Ti2TaNb3Mo10 (Pmmm)

Ti2TaNb3Mo10 was modelled from TiTa2Mo5 (I4/mmm) by replacing 75% of the Ta by Nb in an ordered pattern.

How was it computed?
Structure relaxed by r2SCAN in the program VASP. Relaxed separately: PBEsol (GPAW) and the machine-learned potential MACE-MPA-0.

Computing times, on virtual CPUs of a shared Intel Xeon server
Method | k-points | One run
r2SCAN (VASP) | 5×5×5 | not given
PBEsol (GPAW) | 5×5×5 | 5.8 min on 8 CPUs
MACE-MPA-0 | n/a | under 1 s on 1 CPU
One run is the wall time to compute the 16-atom cell from scratch, at fixed geometry with those k-points, plus any analysis of its bands, orbitals and charges, which differs between methods.

The density of states is a broadened average over interpolated bands, and can be 20% or more from the value at the Fermi level itself. The k-mesh alone can make changes of about 3% in the density of states, so its trend here is hardly resolved.

Where are the atoms?
The crystal is orthorhombic (Pmmm). Its primitive cell in extended XYZ format, in Å:
16
Lattice="4.5033 0 -4.5033 4.5077 0 4.5077 0 -6.3715 0" pbc="T T T"
Ti 0 0 0
Ti 4.505 -3.186 0.002
Mo 0 -3.186 0
Mo 4.505 0 0.002
Mo 2.253 -4.78 0.003
Mo 6.757 -1.592 0.001
Mo 4.505 -4.78 2.254
Mo 4.506 -1.592 -2.25
Mo 2.253 -1.592 0.003
Mo 6.757 -4.78 0.001
Mo 4.506 -4.78 -2.25
Mo 4.505 -1.592 2.254
Nb 2.252 0 -2.252
Nb 2.254 -3.186 2.254
Nb 2.254 0 2.254
Ta 2.252 -3.186 -2.252

What is known of its stability?
At 0 K, MACE-MPA-0 finds no imaginary vibration at the zone centre.

What does the calculation predict?
Method | Formation energy (eV/atom) | Volume per atom (Å³) | Bulk modulus (GPa) | Density of states within 0.4 eV of E_F (states/eV per atom)
r2SCAN | −0.117 | 16.17 | n/a | 0.78
PBEsol | −0.122 | 15.78 | n/a | 0.78
MACE-MPA-0 | −0.111 | 16.39 | 243 | n/a

It has no band gap in r2SCAN.